Crystal record: Ba2Ag3Ga (Pmm2)

This crystal was built from Sr2Au3Ga (Pmm2) by replacing Sr by Ba, then replacing Au by Ag.

We optimised the atoms and lattice with plane-wave r2SCAN, keeping the symmetry. For comparison we relaxed it with the hybrid HSE06 and PBEsol.

Computing times, on virtual CPUs of a shared AMD EPYC server
Method | k-points | One run
r2SCAN | 8×8×5 | 2.2 min on 1 CPU
PBEsol | 8×8×5 | 79 s on 1 CPU
r2SCAN+SOC | 8×8×5 | 2.9 min on 2 CPUs
HSE12 | 7×7×4 | 90 s on 6 CPUs
HSE06 | 7×7×4 | 75 s on 6 CPUs
One run is the wall time to compute the 6-atom cell from scratch, at fixed geometry with those k-points, plus any analysis of its bands, orbitals and charges, which differs between methods.

HSE06 tends to make a metal's bands too wide and its moments too large, so a GGA is often nearer to measurement. The density of states is a broadened average over interpolated bands, and can be 20% or more from the value at the Fermi level itself.

Formation energy (eV/atom): r2SCAN gives −0.317, HSE06 gives −0.294, PBEsol gives −0.280
Volume per atom (Å³): r2SCAN gives 29.31, HSE06 gives 30.07, PBEsol gives 27.85
Bulk modulus (GPa): HSE06 gives 31, PBEsol gives 38
Density of states at E_F (states/eV per atom): r2SCAN gives 0.61, HSE06 gives 0.50, PBEsol gives 0.62
Shear modulus (GPa): PBEsol gives 14
Debye temperature from elasticity (K): PBEsol gives 161

It has no band gap in r2SCAN. It has none in HSE12 or HSE06 either.

At 0 K, r2SCAN finds no imaginary vibration at the zone centre, though the machine-learned potential MACE-MPA-0 finds it unstable, with imaginary vibration in a supercell of 24 atoms (down to 34i cm⁻¹).

data_Ba2Ag3Ga
_symmetry_space_group_name_H-M 'Pmm2'
_symmetry_Int_Tables_number 25
_cell_length_a 4.421
_cell_length_b 4.823
_cell_length_c 8.249
_cell_angle_alpha 90
_cell_angle_beta 90
_cell_angle_gamma 90
loop_
_atom_site_label
_atom_site_fract_x
_atom_site_fract_y
_atom_site_fract_z
Ga1 0.5 0.5 0.8117
Ba1 0 0 0.9919
Ba2 0 0.5 0.4866
Ag1 0.5 0 0.3257
Ag2 0.5 0 0.6703
Ag3 0.5 0.5 0.1395